Relaxed structures: InGaAs2

Biaxial strain was applied to InGaAs2 in the (0001) plane. Positive strain is tensile. Indices refer to the conventional cell of the ordered crystal (P3m1). The atoms and the rest of the lattice relaxed, so that the only stress is the imposed one.

InGaAs2 (P3m1), relaxed in r2SCAN:
{"group": "P3m1", "cell": {"a": 4.15, "c": 13.731}, "sites": [["As", "1a", 0, 0, 0.4226], ["As", "1a", 0, 0, 0.9503], ["As", "1c", "2/3", "1/3", 0.1871], ["As", "1c", "2/3", "1/3", 0.6857], ["Ga", "1a", 0, 0, 0.2437], ["Ga", "1c", "2/3", "1/3", 0.007], ["In", "1a", 0, 0, 0.7575], ["In", "1c", "2/3", "1/3", 0.4942]]}

InGaAs2 (P3m1), -1.6% biaxial strain in the (0001) plane, relaxed in r2SCAN:
{"group": "P3m1", "cell": {"a": 4.084, "c": 13.83}, "sites": [["As", "1a", 0, 0, 0.4211], ["As", "1a", 0, 0, 0.95], ["As", "1c", "2/3", "1/3", 0.1863], ["As", "1c", "2/3", "1/3", 0.6847], ["Ga", "1a", 0, 0, 0.2439], ["Ga", "1c", "2/3", "1/3", 0.0078], ["In", "1a", 0, 0, 0.759], ["In", "1c", "2/3", "1/3", 0.4951]]}

InGaAs2 (P3m1), -1.6% biaxial strain in the (0001) plane, relaxed in PBEsol:
{"group": "P3m1", "cell": {"a": 4.074, "c": 13.805}, "sites": [["As", "1a", 0, 0, 0.4211], ["As", "1a", 0, 0, 0.95], ["As", "1c", "2/3", "1/3", 0.1862], ["As", "1c", "2/3", "1/3", 0.6847], ["Ga", "1a", 0, 0, 0.2437], ["Ga", "1c", "2/3", "1/3", 0.0075], ["In", "1a", 0, 0, 0.7593], ["In", "1c", "2/3", "1/3", 0.4955]]}

InGaAs2 (P3m1), -0.8% biaxial strain in the (0001) plane, relaxed in r2SCAN:
{"group": "P3m1", "cell": {"a": 4.117, "c": 13.78}, "sites": [["As", "1a", 0, 0, 0.4219], ["As", "1a", 0, 0, 0.9502], ["As", "1c", "2/3", "1/3", 0.1867], ["As", "1c", "2/3", "1/3", 0.6852], ["Ga", "1a", 0, 0, 0.2438], ["Ga", "1c", "2/3", "1/3", 0.0074], ["In", "1a", 0, 0, 0.7582], ["In", "1c", "2/3", "1/3", 0.4946]]}

InGaAs2 (P3m1), -0.8% biaxial strain in the (0001) plane, relaxed in PBEsol:
{"group": "P3m1", "cell": {"a": 4.107, "c": 13.75}, "sites": [["As", "1a", 0, 0, 0.4219], ["As", "1a", 0, 0, 0.9502], ["As", "1c", "2/3", "1/3", 0.1866], ["As", "1c", "2/3", "1/3", 0.6852], ["Ga", "1a", 0, 0, 0.2435], ["Ga", "1c", "2/3", "1/3", 0.0071], ["In", "1a", 0, 0, 0.7586], ["In", "1c", "2/3", "1/3", 0.4949]]}

InGaAs2 (P3m1), +0.8% biaxial strain in the (0001) plane, relaxed in r2SCAN:
{"group": "P3m1", "cell": {"a": 4.184, "c": 13.684}, "sites": [["As", "1a", 0, 0, 0.4233], ["As", "1a", 0, 0, 0.9505], ["As", "1c", "2/3", "1/3", 0.1874], ["As", "1c", "2/3", "1/3", 0.6861], ["Ga", "1a", 0, 0, 0.2436], ["Ga", "1c", "2/3", "1/3", 0.0066], ["In", "1a", 0, 0, 0.7568], ["In", "1c", "2/3", "1/3", 0.4937]]}

InGaAs2 (P3m1), +0.8% biaxial strain in the (0001) plane, relaxed in PBEsol:
{"group": "P3m1", "cell": {"a": 4.173, "c": 13.645}, "sites": [["As", "1a", 0, 0, 0.4234], ["As", "1a", 0, 0, 0.9506], ["As", "1c", "2/3", "1/3", 0.1874], ["As", "1c", "2/3", "1/3", 0.6863], ["Ga", "1a", 0, 0, 0.2431], ["Ga", "1c", "2/3", "1/3", 0.0062], ["In", "1a", 0, 0, 0.7571], ["In", "1c", "2/3", "1/3", 0.494]]}

InGaAs2 (P3m1), +1.6% biaxial strain in the (0001) plane, relaxed in r2SCAN:
{"group": "P3m1", "cell": {"a": 4.217, "c": 13.639}, "sites": [["As", "1a", 0, 0, 0.424], ["As", "1a", 0, 0, 0.9506], ["As", "1c", "2/3", "1/3", 0.1877], ["As", "1c", "2/3", "1/3", 0.6866], ["Ga", "1a", 0, 0, 0.2435], ["Ga", "1c", "2/3", "1/3", 0.0062], ["In", "1a", 0, 0, 0.7561], ["In", "1c", "2/3", "1/3", 0.4933]]}

InGaAs2 (P3m1), +1.6% biaxial strain in the (0001) plane, relaxed in PBEsol:
{"group": "P3m1", "cell": {"a": 4.206, "c": 13.592}, "sites": [["As", "1a", 0, 0, 0.424], ["As", "1a", 0, 0, 0.9509], ["As", "1c", "2/3", "1/3", 0.1877], ["As", "1c", "2/3", "1/3", 0.6868], ["Ga", "1a", 0, 0, 0.2428], ["Ga", "1c", "2/3", "1/3", 0.0057], ["In", "1a", 0, 0, 0.7565], ["In", "1c", "2/3", "1/3", 0.4935]]}

InGaAs2 (P3m1), +1.6% biaxial strain in the (0001) plane, other dimensions held, relaxed in r2SCAN:
{"group": "P3m1", "cell": {"a": 4.217, "c": 13.732}, "sites": [["As", "1a", 0, 0, 0.4237], ["As", "1a", 0, 0, 0.9504], ["As", "1c", "2/3", "1/3", 0.1875], ["As", "1c", "2/3", "1/3", 0.6863], ["Ga", "1a", 0, 0, 0.2437], ["Ga", "1c", "2/3", "1/3", 0.0065], ["In", "1a", 0, 0, 0.7563], ["In", "1c", "2/3", "1/3", 0.4935]]}

InGaAs2 (P3m1), +1.6% biaxial strain in the (0001) plane, other dimensions held, relaxed in PBEsol:
{"group": "P3m1", "cell": {"a": 4.206, "c": 13.697}, "sites": [["As", "1a", 0, 0, 0.4238], ["As", "1a", 0, 0, 0.9505], ["As", "1c", "2/3", "1/3", 0.1875], ["As", "1c", "2/3", "1/3", 0.6865], ["Ga", "1a", 0, 0, 0.2433], ["Ga", "1c", "2/3", "1/3", 0.0061], ["In", "1a", 0, 0, 0.7567], ["In", "1c", "2/3", "1/3", 0.4938]]}
